Relaxed structures from a DFT study of Gd on Al's site in AlAs (F-43m)

They can include metastable forms and reference structures, such as a clean host or a free molecule. Learned potentials proposed many of the starting structures, and made any amorphous part.

A periodic cell (Al26As27Gd), relaxed in r2SCAN:
54
Lattice="-8.5181 0 8.5181 0 8.5181 8.5181 -8.5181 8.5181 0" pbc="T T T"
Al -5.683 2.864 2.834
Al -2.886 0.032 2.883
Al -8.528 5.639 2.894
As -7.101 7.114 4.247
As -4.258 4.274 4.259
As -9.936 9.951 4.264
Al -5.636 0.034 5.633
Al -8.513 2.853 5.678
Al -2.832 2.86 5.681
Al -11.354 5.679 5.68
Al -5.677 5.698 5.672
Al -8.52 8.523 5.678
Al -5.68 11.358 5.683
As -7.096 4.278 7.089
As -9.938 7.102 7.096
As -4.256 7.115 7.096
As -7.1 9.94 7.101
As -12.769 9.954 7.096
As -9.929 12.798 7.106
Al -11.361 2.858 8.528
Al -5.67 2.865 8.502
Al -14.141 5.64 8.513
Al -2.898 5.64 8.515
Al -8.517 5.686 8.517
Al -11.356 8.524 8.513
Al -5.678 8.523 8.523
Al -8.517 11.362 8.519
Gd -8.499 16.859 8.545
As -9.942 4.28 9.942
As -12.784 7.116 9.936
As -7.098 7.103 9.938
As -9.935 9.94 9.935
As -4.267 9.955 9.938
As -12.797 12.756 9.938
As -7.107 12.801 9.93
As -15.525 10.07 10.027
As -10.146 15.441 10.134
Al -8.529 2.866 11.368
Al -11.36 5.699 11.36
Al -5.681 5.681 11.355
Al -8.515 8.524 11.357
Al -14.179 8.55 11.373
Al -11.355 11.357 11.354
As -9.938 7.115 12.783
As -12.772 9.95 12.782
As -7.099 9.956 12.769
As -9.94 12.75 12.802
As -15.613 12.758 12.76
As -12.777 15.618 12.778
Al -8.517 5.642 14.142
Al -11.366 8.548 14.188
As -15.421 15.446 15.417
As -10.01 10.041 15.55
As -12.753 12.753 15.615

A periodic cell (Al26As27Gd, charge +2), relaxed in r2SCAN:
54
Lattice="-8.5181 0 8.5181 0 8.5181 8.5181 -8.5181 8.5181 0" pbc="T T T"
Al -8.523 11.245 2.741
Al -5.731 3.056 2.789
Al -5.697 8.503 2.822
Al -3.01 0.324 2.986
Al -8.599 5.675 3.05
As -4.27 4.376 4.25
As -7.131 7.141 4.311
As -9.946 10.054 4.359
Al -5.522 0.314 5.507
Al -2.806 3.061 5.713
Al -11.297 5.621 5.739
Al -5.73 5.69 5.712
Al -2.838 8.506 5.683
Al -8.545 8.555 5.723
Al -5.669 11.319 5.651
As -7.12 4.214 7.103
As -9.928 7.099 7.11
As -4.331 7.145 7.111
As -7.138 10.014 7.115
As -12.674 10.052 7.091
As -9.87 13.058 7.168
Al -13.992 5.679 8.441
Al -8.528 5.637 8.508
Al -11.312 8.555 8.496
Al -5.746 8.555 8.523
Al -14.295 11.242 8.512
Al -2.759 11.247 8.506
Al -8.529 11.467 8.509
Gd -8.525 16.023 8.517
Al -3.068 5.68 8.582
As -15.718 9.726 9.836
As -9.934 4.216 9.917
As -12.725 7.142 9.909
As -7.128 7.097 9.908
As -9.918 10.012 9.904
As -4.381 10.056 9.921
As -12.877 12.649 9.947
As -7.185 13.052 9.854
As -10.461 15.462 10.446
Al -5.755 5.622 11.28
Al -11.324 5.69 11.309
Al -8.509 8.554 11.295
Al -11.384 11.317 11.371
As -9.926 7.145 12.708
As -7.108 10.051 12.661
As -15.609 12.652 12.677
As -12.787 9.887 12.77
As -12.779 15.485 12.763
As -9.96 12.649 12.863
Al -8.454 5.683 13.972
Al -8.528 11.24 14.282
As -15.117 15.467 15.101
As -12.697 12.655 15.592
As -9.852 9.725 15.709

A periodic cell (Al26As27Gd, charge +1, atomic moments summing to 0.6 μB), relaxed in r2SCAN:
54
Lattice="-8.5181 0 8.5181 0 8.5181 8.5181 -8.5181 8.5181 0" pbc="T T T"
Al -5.695 2.963 2.817
Al -2.939 0.179 2.923
Al -8.553 5.642 2.979
As -4.261 4.345 4.251
As -7.122 7.141 4.271
As -9.937 10.022 4.291
Al -5.583 0.177 5.574
Al -8.521 2.798 5.731
Al -2.825 2.961 5.684
Al -11.336 5.694 5.695
Al -5.706 5.712 5.686
Al -8.533 8.565 5.69
As -7.111 4.272 7.095
As -9.932 7.132 7.096
As -4.293 7.14 7.102
As -12.734 10.024 7.092
As -7.115 10 7.098
As -9.909 12.924 7.12
Al -11.301 2.801 8.511
Al -5.734 2.811 8.508
Al -14.051 5.645 8.479
Al -8.52 5.695 8.508
Al -2.986 5.653 8.534
Al -11.337 8.565 8.497
Al -5.707 8.563 8.516
Al -8.521 11.428 8.507
Gd -8.5 16.391 8.535
As -9.933 4.274 9.919
As -12.755 7.142 9.909
As -7.109 7.132 9.921
As -15.637 9.888 9.906
As -9.929 9.999 9.915
As -4.313 10.022 9.924
As -12.852 12.717 9.948
As -7.133 12.923 9.896
As -10.326 15.404 10.313
Al -8.52 2.811 11.292
Al -11.342 5.712 11.327
Al -5.705 5.696 11.323
Al -8.511 8.564 11.325
Al -14.193 8.538 11.353
Al -11.371 11.358 11.361
As -9.923 7.14 12.739
As -7.102 10.02 12.722
As -15.601 12.719 12.693
As -12.775 9.933 12.773
As -12.778 15.616 12.768
As -9.961 12.71 12.85
Al -8.492 5.653 14.045
Al -11.358 8.532 14.19
Al -14.188 11.359 14.173
As -15.237 15.408 15.226
As -9.908 9.866 15.645
As -12.701 12.71 15.588

A periodic cell (Al26As27Gd), relaxed in r2SCAN:
54
Lattice="-8.5181 0 8.5181 0 8.5181 8.5181 -8.5181 8.5181 0" pbc="T T T"
Al -2.833 2.839 0.007
Al -5.68 2.84 2.84
Al -2.877 0.006 2.878
Al -8.521 5.628 2.896
Al -8.514 11.376 2.862
As -4.258 4.263 4.26
As -7.096 7.102 4.258
As -9.937 9.94 4.259
Al -5.64 0.006 5.642
Al -8.513 2.839 5.686
Al -11.348 5.668 5.687
Al -5.675 5.681 5.684
Al -8.518 8.516 5.68
Al -5.67 11.346 5.686
Al -11.354 11.36 5.681
As -7.093 4.263 7.102
As -9.935 7.099 7.101
As -4.25 7.102 7.103
As -12.775 9.941 7.099
As -7.098 9.936 7.102
As -9.933 12.788 7.103
Al -14.14 5.628 8.516
Al -8.515 5.677 8.521
Al -11.356 8.516 8.518
Al -5.677 8.514 8.523
Al -14.173 11.377 8.52
Al -8.518 11.356 8.519
Al -11.398 14.155 8.526
Gd -8.438 16.874 8.598
As -9.934 4.262 9.944
As -12.777 7.101 9.941
As -7.094 7.096 9.942
As -9.934 9.936 9.939
As -4.259 9.942 9.938
As -12.781 12.757 9.946
As -7.1 12.786 9.936
As -15.486 10.074 10.066
As -10.112 15.449 10.118
Al -11.351 5.681 11.362
Al -14.16 8.53 11.394
Al -8.513 8.514 11.359
Al -11.349 11.346 11.366
Al -14.194 14.188 11.36
As -9.932 7.102 12.787
As -12.754 9.932 12.8
As -7.099 9.942 12.779
As -9.93 12.745 12.809
As -15.608 12.757 12.773
As -12.771 15.61 12.783
Al -11.351 8.529 14.203
Al -17.027 14.154 14.156
As -15.434 15.449 15.443
As -9.996 10.021 15.56
As -12.746 12.745 15.624

A periodic cell (Al26As27Gd), relaxed in r2SCAN:
54
Lattice="-8.5181 0 8.5181 0 8.5181 8.5181 -8.5181 8.5181 0" pbc="T T T"
Al -2.84 2.817 0.027
Gd -8.429 8.315 0.123
Al -2.904 0.005 2.901
Al -0.022 2.86 2.883
Al -2.864 5.681 2.858
Al -5.652 8.537 2.905
As -4.284 4.262 4.277
As -7.125 7.103 4.266
As -9.961 9.939 4.277
Al -8.535 14.141 5.644
Al -5.654 0.004 5.651
Al -8.533 2.818 5.718
Al -2.86 2.84 5.696
Al -11.369 5.661 5.707
Al -5.702 5.682 5.695
Al -8.545 8.513 5.697
Al -2.84 8.52 5.719
Al -5.692 11.336 5.708
As -7.111 4.26 7.115
As -9.956 7.094 7.121
As -4.278 7.095 7.121
As -12.797 9.94 7.113
As -7.123 9.927 7.122
As -9.957 12.781 7.117
Al -8.537 5.668 8.539
Al -11.38 8.514 8.531
Al -5.698 8.509 8.544
Al -14.19 11.379 8.534
Al -8.542 11.351 8.534
Al -11.429 14.141 8.538
Al -5.635 14.132 8.519
As -7.129 12.793 9.946
As -9.961 4.261 9.964
As -12.809 7.102 9.951
As -7.119 7.09 9.959
As -9.953 9.927 9.954
As -4.285 9.94 9.961
As -12.801 12.749 9.968
As -15.485 10.098 10.106
As -10.17 15.418 10.158
Al -8.533 8.509 11.38
Al -11.368 11.337 11.384
Al -5.706 11.363 11.371
Al -8.557 14.134 11.438
Al -14.218 14.182 11.376
As -9.955 7.095 12.799
As -12.763 9.93 12.831
As -7.115 9.94 12.794
As -15.625 12.747 12.791
As -9.954 12.729 12.836
As -12.791 15.599 12.8
As -15.431 15.416 15.421
As -9.983 9.979 15.612
As -12.756 12.727 15.639

A periodic cell (Al63As64Gd), relaxed in r2SCAN:
128
Lattice="-11.3574 0 11.3574 0 11.3574 11.3574 -11.3574 11.3574 0" pbc="T T T"
Al -5.67 5.663 0.005
Al -8.518 5.677 2.84
Al -2.841 5.68 2.841
Al -5.678 8.518 2.838
Al -11.356 14.231 2.875
As -4.261 4.26 4.261
As -7.1 7.102 4.258
As -9.942 9.938 4.257
As -12.782 12.776 4.259
Al -2.843 2.838 5.682
Al -5.68 5.681 5.678
Al -8.521 8.517 5.679
Al -2.839 8.517 5.677
Al -11.361 11.355 5.68
Al -5.677 11.351 5.682
Al -8.518 14.192 5.679
Al -11.361 17.023 5.673
As -7.098 4.26 7.096
As -9.938 7.095 7.096
As -4.26 7.101 7.098
As -12.78 9.934 7.098
As -7.099 9.935 7.097
As -15.619 12.775 7.096
As -9.94 12.776 7.099
As -12.781 15.616 7.097
Al -5.676 2.838 8.515
Al -8.517 5.68 8.516
Al -2.841 5.677 8.516
Al -11.357 8.514 8.516
Al -5.681 8.516 8.519
Al -14.199 11.354 8.516
Al -8.518 11.355 8.517
Al -11.36 14.195 8.517
Al -5.677 14.191 8.52
Al -8.513 17.023 8.514
As -9.936 4.261 9.936
As -12.777 7.098 9.938
As -7.097 7.094 9.937
As -15.617 9.934 9.935
As -9.937 9.934 9.937
As -4.261 9.936 9.94
As -18.456 12.776 9.933
As -12.778 12.773 9.937
As -7.1 12.775 9.94
As -15.618 15.616 9.934
As -9.937 15.614 9.937
As -12.777 18.456 9.938
Al -8.483 2.873 11.358
Al -11.357 5.677 11.358
Al -14.199 8.514 11.358
Al -8.516 8.513 11.357
Al -17.035 11.356 11.354
Al -11.357 11.352 11.358
Al -5.681 11.354 11.361
Al -14.198 14.195 11.355
Al -8.518 14.195 11.36
Al -2.87 14.225 11.357
Al -17.044 17.022 11.353
Al -11.359 17.03 11.357
Al -14.254 19.818 11.367
Gd -11.345 22.626 11.372
As -12.779 4.261 12.78
As -15.619 7.095 12.778
As -9.938 7.097 12.778
As -18.457 9.938 12.774
As -12.778 9.935 12.778
As -7.098 9.934 12.78
As -15.616 12.776 12.775
As -9.937 12.773 12.778
As -4.262 12.775 12.782
As -18.438 15.629 12.777
As -12.779 15.614 12.778
As -7.099 15.615 12.781
As -15.654 18.413 12.784
As -9.94 18.457 12.776
As -21.159 12.92 12.913
As -12.964 21.113 12.96
Al -11.358 8.514 14.2
Al -19.837 11.365 14.235
Al -14.198 11.355 14.198
Al -8.516 11.353 14.2
Al -17.037 14.192 14.197
Al -11.356 14.195 14.198
Al -5.683 14.195 14.2
Al -19.878 17.027 14.194
Al -14.202 17.023 14.203
Al -17.042 19.865 14.2
Al -14.251 22.705 14.249
Al -11.371 19.817 14.253
As -12.778 7.094 15.619
As -15.617 9.936 15.617
As -9.936 9.934 15.618
As -18.432 12.775 15.641
As -12.776 12.776 15.616
As -7.096 12.774 15.619
As -21.295 15.629 15.636
As -15.619 15.605 15.621
As -9.935 15.615 15.617
As -18.46 18.445 15.613
As -12.784 18.412 15.655
As -15.65 21.283 15.65
Al -11.355 11.355 17.035
Al -14.196 14.19 17.039
Al -8.516 14.195 17.033
Al -17.036 17.03 17.037
Al -11.354 17.02 17.046
Al -19.873 19.866 17.031
Al -14.2 19.865 17.043
Al -17.036 22.712 17.037
As -15.636 12.773 18.438
As -12.777 15.625 18.442
As -21.289 18.414 18.421
As -18.423 21.283 18.424
As -12.775 9.936 18.455
As -9.933 12.776 18.455
As -18.452 15.605 18.454
As -15.612 18.444 18.461
Al -14.23 11.362 19.844
Al -11.359 14.224 19.846
Al -22.705 19.819 19.82
Al -19.824 22.706 19.823
Al -14.193 17.026 19.88
Al -17.03 19.865 19.873
As -21.113 21.114 21.111
As -12.9 12.902 21.174
As -15.631 15.625 21.297
As -18.418 18.413 21.29
Al -19.82 19.818 22.703

A periodic cell (Al63As64Gd, charge +1, atomic moments summing to 0.6 μB), relaxed in r2SCAN:
128
Lattice="-11.3574 0 11.3574 0 11.3574 11.3574 -11.3574 11.3574 0" pbc="T T T"
Al -5.667 5.67 0.006
Al -5.68 2.842 2.838
Al -5.679 8.514 2.841
Al -2.894 0.006 2.891
As -4.258 4.258 4.255
As -7.099 7.092 4.257
As -9.938 9.931 4.255
As -12.779 12.775 4.26
Al -5.68 0.019 5.677
Al -8.52 2.842 5.676
Al -2.841 2.841 5.677
Al -11.351 5.67 5.69
Al -5.68 5.674 5.677
Al -0.008 5.669 5.665
Al -14.196 8.523 5.685
Al -8.516 8.514 5.677
Al -2.843 8.514 5.677
Al -5.679 11.346 5.678
Al -11.358 11.353 5.676
Al -8.518 14.194 5.68
As -7.102 4.258 7.098
As -9.938 7.099 7.098
As -4.26 7.092 7.097
As -12.778 9.939 7.102
As -7.1 9.931 7.098
As -15.616 12.782 7.098
As -9.938 12.769 7.097
As -12.777 15.612 7.093
Al -8.466 0.006 8.462
Al -5.679 2.841 8.515
Al -11.361 2.877 8.483
Al -14.197 5.685 8.517
Al -8.518 5.683 8.516
Al -17.03 8.523 8.518
Al -11.358 8.519 8.517
Al -5.679 8.514 8.514
Al -14.197 11.365 8.517
Al -8.518 11.352 8.516
Al -11.357 14.197 8.512
Al -5.682 14.194 8.517
Al -14.201 17.024 8.513
Al -11.356 19.817 8.461
As -9.936 4.26 9.934
As -12.778 7.097 9.937
As -7.101 7.099 9.935
As -15.613 9.939 9.936
As -9.941 9.935 9.939
As -4.258 9.933 9.935
As -18.455 12.776 9.934
As -12.777 12.78 9.937
As -7.099 12.769 9.936
As -15.621 15.612 9.937
As -9.937 15.612 9.934
As -12.782 18.445 9.931
Al -5.692 5.67 11.348
Al -14.232 2.877 11.354
Al -8.483 2.877 11.358
Al -11.358 5.679 11.357
Al -14.197 8.519 11.357
Al -8.519 8.519 11.356
Al -2.895 8.46 11.357
Al -17.039 11.353 11.356
Al -11.359 11.362 11.355
Al -5.678 11.354 11.356
Al -14.202 14.197 11.357
Al -8.515 14.197 11.354
Al -11.359 17.031 11.355
Al -8.466 19.819 11.353
Gd -11.355 22.614 11.359
As -12.78 4.26 12.778
As -15.616 7.098 12.777
As -9.938 7.097 12.776
As -18.459 9.931 12.776
As -12.775 9.935 12.773
As -7.104 9.94 12.777
As -15.618 12.769 12.776
As -9.941 12.781 12.773
As -4.263 12.776 12.777
As -18.44 15.63 12.785
As -12.78 15.612 12.777
As -7.097 15.613 12.774
As -15.659 18.412 12.785
As -9.936 18.445 12.779
As -21.165 12.917 12.906
As -12.975 21.103 12.969
Al -11.355 2.877 14.231
Al -14.198 5.683 14.197
Al -8.518 5.684 14.196
Al -11.358 8.519 14.196
Al -5.687 8.523 14.194
Al -19.838 11.366 14.234
Al -14.198 11.352 14.196
Al -8.52 11.366 14.194
Al -17.034 14.194 14.196
Al -11.361 14.197 14.199
Al -14.202 17.032 14.199
Al -8.517 17.026 14.197
Al -11.362 19.819 14.248
As -12.779 7.099 15.614
As -15.617 9.931 15.614
As -9.937 9.94 15.61
As -18.432 12.775 15.639
As -12.778 12.769 15.615
As -7.102 12.783 15.613
As -21.286 15.629 15.632
As -15.619 15.607 15.618
As -9.941 15.613 15.617
As -18.455 18.451 15.616
As -15.65 21.284 15.648
As -12.788 18.412 15.656
Al -8.521 8.522 17.027
Al -11.358 11.353 17.036
Al -14.197 14.194 17.032
Al -17.037 17.037 17.035
As -15.64 12.776 18.431
As -12.787 15.629 18.439
As -21.286 18.411 18.413
As -18.424 21.284 18.421
As -12.779 9.932 18.457
As -9.938 12.776 18.452
As -18.453 15.607 18.452
As -15.618 18.452 18.453
Al -14.235 11.367 19.838
Al -19.872 17.031 19.87
As -21.102 21.102 21.097
As -12.905 12.914 21.167
As -15.633 15.629 21.284
As -18.415 18.412 21.284

A periodic cell (Al26As27Gd, charge +1, net moment 1 μB), relaxed in HSE06:
54
Lattice="-8.5181 0 8.5181 0 8.5181 8.5181 -8.5181 8.5181 0" pbc="T T T"
Al -5.702 2.96 2.811
Al -2.944 0.189 2.928
Al -8.545 5.648 2.969
As -4.263 4.335 4.249
As -7.112 7.145 4.266
As -9.933 10.023 4.297
Al -5.581 0.188 5.57
Al -8.524 2.799 5.731
Al -2.822 2.961 5.687
Al -11.335 5.689 5.694
Al -5.701 5.708 5.684
Al -8.531 8.555 5.689
As -7.108 4.271 7.093
As -9.932 7.125 7.097
As -4.286 7.145 7.094
As -12.729 10.024 7.096
As -7.112 9.989 7.097
As -9.905 12.915 7.124
Al -11.302 2.803 8.507
Al -5.731 2.814 8.508
Al -14.061 5.65 8.487
Al -8.521 5.688 8.508
Al -2.977 5.657 8.525
Al -11.339 8.556 8.5
Al -5.705 8.555 8.516
Al -8.522 11.415 8.507
Gd -8.496 16.39 8.536
As -9.936 4.271 9.922
As -12.761 7.145 9.919
As -7.11 7.124 9.92
As -15.649 9.898 9.894
As -9.931 9.989 9.919
As -4.315 10.023 9.919
As -12.843 12.724 9.943
As -7.139 12.914 9.891
As -10.331 15.411 10.316
Al -8.519 2.813 11.296
Al -11.343 5.709 11.33
Al -5.705 5.692 11.324
Al -14.202 8.554 11.344
Al -8.512 8.554 11.326
Al -11.369 11.356 11.359
As -9.934 7.145 12.746
As -7.11 10.021 12.718
As -15.605 12.724 12.702
As -12.775 9.933 12.772
As -9.954 12.716 12.84
As -12.779 15.613 12.768
Al -8.501 5.657 14.052
Al -11.349 8.55 14.2
Al -14.189 11.356 14.177
As -15.232 15.414 15.219
As -12.71 12.718 15.593
As -9.893 9.871 15.66

A periodic cell (Al26As27Gd), relaxed in HSE06:
54
Lattice="-8.5181 0 8.5181 0 8.5181 8.5181 -8.5181 8.5181 0" pbc="T T T"
Al -5.684 2.858 2.838
Al -2.885 0.022 2.882
Al -8.529 5.634 2.896
As -4.258 4.279 4.257
As -7.105 7.115 4.251
As -9.94 9.955 4.258
Al -5.636 0.022 5.634
Al -8.515 2.857 5.673
Al -2.837 2.856 5.679
Al -11.355 5.679 5.682
Al -5.681 5.697 5.674
Al -8.524 8.527 5.678
Al -5.679 11.357 5.68
As -7.095 4.278 7.092
As -9.938 7.107 7.097
As -4.259 7.112 7.1
As -7.101 9.945 7.1
As -12.775 9.955 7.094
As -9.934 12.8 7.101
Al -11.363 2.857 8.523
Al -5.665 2.867 8.509
Al -14.14 5.637 8.509
Al -2.898 5.637 8.52
Al -8.518 5.685 8.518
Al -11.357 8.527 8.512
Al -5.678 8.526 8.523
Al -8.519 11.365 8.517
Gd -8.492 16.864 8.546
As -9.943 4.278 9.942
As -12.783 7.115 9.931
As -7.097 7.106 9.938
As -9.935 9.945 9.934
As -4.264 9.957 9.941
As -12.795 12.76 9.941
As -7.104 12.802 9.931
As -15.505 10.081 10.045
As -10.15 15.43 10.141
Al -8.523 2.867 11.369
Al -11.358 5.7 11.357
Al -5.681 5.679 11.355
Al -14.174 8.543 11.379
Al -8.512 8.525 11.357
Al -11.357 11.356 11.357
As -9.934 7.114 12.78
As -12.772 9.948 12.783
As -7.097 9.954 12.775
As -15.613 12.762 12.76
As -9.943 12.756 12.8
As -12.777 15.618 12.778
Al -8.513 5.639 14.141
Al -11.371 8.54 14.185
As -15.414 15.435 15.409
As -10.026 10.052 15.53
As -12.754 12.756 15.614

A periodic cell (Al26As27Gd, charge +1, net moment 1 μB), relaxed in HSE06:
54
Lattice="-8.5181 0 8.5181 0 8.5181 8.5181 -8.5181 8.5181 0" pbc="T T T"
Al -5.698 2.939 2.823
Al -2.939 0.171 2.935
Al -8.534 5.639 2.969
As -4.261 4.318 4.258
As -7.107 7.139 4.271
As -9.928 10.007 4.303
Al -5.582 0.171 5.582
Al -8.516 2.8 5.737
Al -2.824 2.937 5.693
Al -11.334 5.681 5.704
Al -5.695 5.701 5.687
Al -8.527 8.543 5.698
As -7.103 4.271 7.101
As -9.931 7.116 7.106
As -4.281 7.135 7.099
As -12.73 10.008 7.108
As -7.107 9.975 7.104
As -9.907 12.885 7.128
Al -11.303 2.802 8.523
Al -5.718 2.821 8.514
Al -14.069 5.641 8.506
Al -2.962 5.649 8.524
Al -8.519 5.682 8.518
Al -11.338 8.544 8.51
Al -5.701 8.541 8.523
Al -8.522 11.393 8.515
Gd -8.477 16.43 8.559
As -9.935 4.271 9.935
As -12.763 7.138 9.931
As -7.106 7.114 9.931
As -15.626 9.923 9.923
As -9.932 9.975 9.931
As -4.312 10.006 9.927
As -7.135 12.886 9.902
As -12.83 12.726 9.952
As -10.317 15.404 10.314
Al -8.52 2.819 11.316
Al -11.347 5.701 11.343
Al -5.7 5.684 11.336
Al -8.513 8.54 11.336
Al -14.193 8.552 11.36
Al -11.364 11.35 11.368
As -7.11 10.005 12.728
As -15.603 12.725 12.723
As -9.936 7.136 12.758
As -12.768 9.93 12.787
As -9.948 12.714 12.845
As -12.776 15.605 12.779
Al -8.509 5.649 14.074
Al -11.344 8.544 14.212
Al -14.187 11.35 14.191
As -15.241 15.405 15.239
As -12.712 12.715 15.607
As -9.895 9.881 15.665

A periodic cell (Al26As27Gd, charge +2), relaxed in HSE06:
54
Lattice="-8.5181 0 8.5181 0 8.5181 8.5181 -8.5181 8.5181 0" pbc="T T T"
Al -8.522 11.238 2.73
Al -5.735 3.062 2.787
Al -3.015 0.351 2.991
Al -8.596 5.672 3.047
As -4.268 4.371 4.251
As -7.123 7.147 4.298
As -9.936 10.063 4.365
Al -5.518 0.343 5.504
Al -2.801 3.063 5.718
Al -11.295 5.611 5.742
Al -5.728 5.692 5.708
Al -8.541 8.548 5.72
Al -5.67 11.319 5.651
As -7.118 4.217 7.1
As -9.927 7.096 7.11
As -4.32 7.149 7.102
As -7.134 10.008 7.111
As -12.668 10.062 7.102
As -9.865 13.049 7.173
Al -13.994 5.675 8.443
Al -8.527 5.636 8.51
Al -11.315 8.548 8.499
Al -5.743 8.549 8.519
Al -14.306 11.237 8.513
Al -2.746 11.238 8.505
Al -8.529 11.455 8.509
Gd -8.525 16.012 8.517
Al -3.063 5.679 8.579
As -15.735 9.718 9.817
As -7.191 13.044 9.848
As -9.937 4.219 9.92
As -12.737 7.147 9.917
As -7.127 7.096 9.909
As -9.924 10.007 9.906
As -4.388 10.065 9.913
As -12.878 12.645 9.937
As -10.482 15.47 10.468
Al -5.758 5.613 11.276
Al -11.327 5.693 11.312
Al -14.223 8.525 11.331
Al -8.515 8.548 11.297
Al -11.385 11.318 11.37
As -9.934 7.15 12.72
As -7.118 10.059 12.653
As -15.619 12.648 12.676
As -12.786 9.887 12.77
As -12.78 15.479 12.764
As -9.953 12.643 12.864
Al -8.457 5.679 13.976
Al -11.347 8.526 14.211
Al -8.531 11.232 14.294
As -15.094 15.475 15.078
As -12.696 12.648 15.6
As -9.833 9.713 15.727

A periodic cell (Al26As27Gd, charge +1, net moment 1 μB), relaxed in DD-RSH-CAM:
54
Lattice="-8.5181 0 8.5181 0 8.5181 8.5181 -8.5181 8.5181 0" pbc="T T T"
Al -5.703 2.962 2.81
Al -2.944 0.192 2.928
Al -8.545 5.648 2.971
As -4.263 4.335 4.249
As -7.112 7.147 4.265
As -9.932 10.024 4.298
Al -5.58 0.192 5.569
Al -8.524 2.798 5.733
Al -2.821 2.962 5.688
Al -11.337 5.69 5.693
Al -5.701 5.709 5.683
Al -8.531 8.555 5.689
As -7.107 4.272 7.092
As -9.933 7.125 7.097
As -4.286 7.146 7.093
As -12.728 10.026 7.098
As -7.112 9.989 7.097
As -9.903 12.917 7.125
Al -11.3 2.801 8.508
Al -5.733 2.813 8.508
Al -14.06 5.649 8.487
Al -8.521 5.688 8.508
Al -2.979 5.657 8.525
Al -11.339 8.555 8.499
Al -5.705 8.554 8.516
Al -8.522 11.414 8.507
Gd -8.495 16.371 8.537
As -9.936 4.273 9.923
As -12.762 7.146 9.92
As -7.109 7.124 9.92
As -15.652 9.896 9.891
As -9.931 9.989 9.919
As -4.317 10.025 9.917
As -12.845 12.723 9.942
As -7.141 12.917 9.889
As -10.34 15.405 10.325
Al -8.519 2.812 11.294
Al -11.344 5.71 11.33
Al -5.703 5.693 11.325
Al -14.202 8.556 11.344
Al -8.512 8.554 11.326
Al -11.369 11.357 11.359
As -9.935 7.147 12.746
As -7.111 10.023 12.716
As -15.605 12.723 12.7
As -12.775 9.934 12.772
As -9.954 12.715 12.843
As -12.779 15.617 12.769
Al -8.501 5.656 14.05
Al -11.348 8.552 14.2
Al -14.19 11.357 14.177
As -15.224 15.407 15.21
As -12.707 12.716 15.593
As -9.889 9.868 15.664

A periodic cell (Al26As27Gd), relaxed in DD-RSH-CAM:
54
Lattice="-8.5181 0 8.5181 0 8.5181 8.5181 -8.5181 8.5181 0" pbc="T T T"
Al -5.684 2.859 2.837
Al -2.888 0.025 2.885
Al -8.528 5.633 2.898
As -4.258 4.279 4.257
As -7.105 7.116 4.251
As -9.94 9.956 4.259
Al -5.633 0.025 5.631
Al -8.514 2.858 5.672
Al -2.837 2.857 5.68
Al -11.354 5.679 5.683
Al -5.68 5.697 5.673
Al -8.523 8.527 5.678
Al -5.679 11.357 5.68
As -7.095 4.28 7.092
As -9.938 7.107 7.097
As -4.259 7.113 7.099
As -7.101 9.945 7.1
As -12.774 9.955 7.094
As -9.934 12.8 7.101
Al -11.364 2.859 8.525
Al -5.664 2.869 8.507
Al -14.138 5.635 8.51
Al -2.9 5.635 8.518
Al -8.518 5.685 8.518
Al -11.357 8.526 8.512
Al -5.679 8.526 8.523
Al -8.519 11.364 8.517
Gd -8.491 16.855 8.548
As -9.944 4.279 9.942
As -12.783 7.116 9.932
As -7.097 7.106 9.938
As -9.935 9.945 9.934
As -4.265 9.958 9.941
As -12.795 12.761 9.941
As -7.104 12.802 9.931
As -15.5 10.088 10.05
As -10.16 15.422 10.151
Al -8.525 2.869 11.371
Al -11.359 5.7 11.357
Al -5.681 5.679 11.355
Al -14.173 8.543 11.38
Al -8.513 8.525 11.357
Al -11.357 11.356 11.356
As -9.935 7.115 12.78
As -12.772 9.949 12.783
As -7.098 9.955 12.774
As -15.612 12.762 12.76
As -9.944 12.756 12.8
As -12.777 15.617 12.778
Al -8.515 5.637 14.139
Al -11.372 8.54 14.184
As -15.404 15.426 15.398
As -10.03 10.058 15.527
As -12.754 12.756 15.613

A periodic cell (Al26As27Gd, charge +1, net moment 1 μB), relaxed in DD-RSH-CAM:
54
Lattice="-8.5181 0 8.5181 0 8.5181 8.5181 -8.5181 8.5181 0" pbc="T T T"
Al -5.698 2.94 2.822
Al -2.942 0.174 2.938
Al -8.533 5.638 2.969
As -4.261 4.318 4.258
As -7.107 7.14 4.271
As -9.928 10.008 4.304
Al -5.579 0.174 5.58
Al -8.515 2.801 5.736
Al -2.823 2.938 5.694
Al -11.334 5.683 5.703
Al -5.695 5.701 5.686
Al -8.527 8.543 5.698
As -7.103 4.272 7.1
As -9.931 7.116 7.106
As -4.282 7.136 7.098
As -12.728 10.009 7.109
As -7.107 9.975 7.104
As -9.907 12.885 7.129
Al -11.304 2.803 8.524
Al -5.716 2.823 8.513
Al -14.068 5.64 8.507
Al -2.963 5.649 8.522
Al -8.519 5.683 8.518
Al -11.338 8.543 8.51
Al -5.701 8.541 8.523
Al -8.522 11.393 8.515
Gd -8.475 16.41 8.561
As -9.936 4.272 9.935
As -12.762 7.139 9.932
As -7.106 7.114 9.931
As -15.626 9.927 9.923
As -9.932 9.975 9.931
As -4.313 10.008 9.926
As -7.136 12.886 9.902
As -12.83 12.727 9.953
As -10.329 15.395 10.325
Al -8.521 2.821 11.317
Al -11.348 5.701 11.344
Al -5.7 5.686 11.336
Al -8.513 8.54 11.336
Al -14.194 8.553 11.36
Al -11.363 11.35 11.368
As -7.111 10.006 12.727
As -15.602 12.726 12.723
As -9.936 7.137 12.758
As -12.768 9.931 12.787
As -9.949 12.715 12.845
As -12.776 15.606 12.78
Al -8.511 5.649 14.073
Al -11.344 8.545 14.212
Al -14.188 11.35 14.191
As -15.229 15.396 15.227
As -12.712 12.716 15.606
As -9.895 9.884 15.665
